Relaxed structures: Rh2ZnIn2

Films of Rh2ZnIn2 with (100) faces were cut to different thicknesses. Each has the bulk's composition, and bare surfaces. Indices refer to the conventional cell of the ordered crystal (P4/mbm). The in-plane lattice was held at the bulk's, and all atoms relaxed.

Rh2ZnIn2 (P4/mbm), relaxed in PBEsol:
{"group": "P4/mbm", "cell": {"a": 6.503, "c": 4.005}, "sites": [["In", "4h", 0.1603, 0.3397, 0.5], ["Rh", "4g", 0.1472, 0.6472, 0], ["Zn", "2a", 0, 0, 0]]}

The (100) surface of Rh2ZnIn2 (P4/mbm), 6.5 Å film, relaxed in r2SCAN:
10
Lattice="6.5318 0 0 0 4.0319 0 0 0 18.3367" pbc="T T F"
In 1.01 2.016 6.501
Rh 5.656 0 6.725
Zn 3.263 0 7.422
Rh 1.024 0 8.527
In 5.377 2.016 8.487
Rh 4.29 0 9.81
In 2.111 2.016 9.85
Zn 6.529 0 10.915
Rh 2.39 0 11.611
In 4.276 2.016 11.836

The (100) surface of Rh2ZnIn2 (P4/mbm), 6.5 Å film, relaxed in PBEsol:
10
Lattice="6.5034 0 0 0 4.0049 0 0 0 18.3367" pbc="T T F"
In 1.019 2.002 6.517
Rh 5.632 0 6.74
Zn 3.235 0 7.409
Rh 1.001 0 8.544
In 5.371 2.002 8.502
Rh 4.252 0 9.793
In 2.12 2.002 9.834
Zn 6.487 0 10.927
Rh 2.38 0 11.597
In 4.271 2.002 11.819

The (100) surface of Rh2ZnIn2 (P4/mbm), 9.8 Å film, relaxed in r2SCAN:
15
Lattice="6.5318 0 0 0 4.0319 0 0 0 21.5885" pbc="T T F"
In 0.965 2.016 6.472
Rh 5.65 0 6.763
Zn 3.266 0 7.356
Rh 1.081 0 8.49
In 5.408 2.016 8.544
Rh 4.182 0 9.771
In 2.198 2.016 9.801
Zn 0 0 10.794
Rh 2.35 0 11.818
In 4.334 2.016 11.788
In 1.124 2.016 13.045
Rh 5.451 0 13.098
Zn 3.266 0 14.232
Rh 0.882 0 14.825
In 5.567 2.016 15.117

The (100) surface of Rh2ZnIn2 (P4/mbm), 9.8 Å film, relaxed in PBEsol:
15
Lattice="6.5034 0 0 0 4.0049 0 0 0 21.5885" pbc="T T F"
In 0.986 2.002 6.494
Rh 5.637 0 6.782
Zn 3.252 0 7.356
Rh 1.071 0 8.504
In 5.398 2.002 8.559
Rh 4.156 0 9.775
In 2.191 2.002 9.807
Zn 0 0 10.794
Rh 2.348 0 11.814
In 4.313 2.002 11.782
In 1.105 2.002 13.029
Rh 5.432 0 13.084
Zn 3.251 0 14.233
Rh 0.867 0 14.807
In 5.518 2.002 15.095

The (100) surface of Rh2ZnIn2 (P4/mbm), 13.0 Å film, relaxed in r2SCAN:
20
Lattice="6.5318 0 0 0 4.0319 0 0 0 24.8403" pbc="T T F"
In 0.972 2.016 6.473
Rh 5.662 0 6.757
Zn 3.284 0 7.35
Rh 1.094 0 8.47
In 5.397 2.016 8.534
Rh 4.178 0 9.787
In 2.211 2.016 9.777
Zn 6.52 0 10.741
Rh 2.292 0 11.78
In 4.313 2.016 11.817
In 1.047 2.016 13.023
Rh 5.558 0 13.061
Zn 3.254 0 14.099
Rh 0.912 0 15.053
In 5.477 2.016 15.063
In 2.131 2.016 16.307
Rh 4.36 0 16.37
Zn 0.018 0 17.49
Rh 2.397 0 18.083
In 4.238 2.016 18.368

The (100) surface of Rh2ZnIn2 (P4/mbm), 13.0 Å film, relaxed in PBEsol:
20
Lattice="6.5034 0 0 0 4.0049 0 0 0 24.8403" pbc="T T F"
In 0.99 2.002 6.502
Rh 5.645 0 6.78
Zn 3.266 0 7.358
Rh 1.08 0 8.491
In 5.384 2.002 8.556
Rh 4.148 0 9.797
In 2.199 2.002 9.789
Zn 6.484 0 10.751
Rh 2.282 0 11.776
In 4.293 2.002 11.819
In 1.041 2.002 13.021
Rh 5.534 0 13.065
Zn 3.232 0 14.089
Rh 0.896 0 15.043
In 5.45 2.002 15.051
Rh 4.331 0 16.349
In 2.132 2.002 16.284
Zn 0.014 0 17.483
Rh 2.393 0 18.06
In 4.241 2.002 18.338
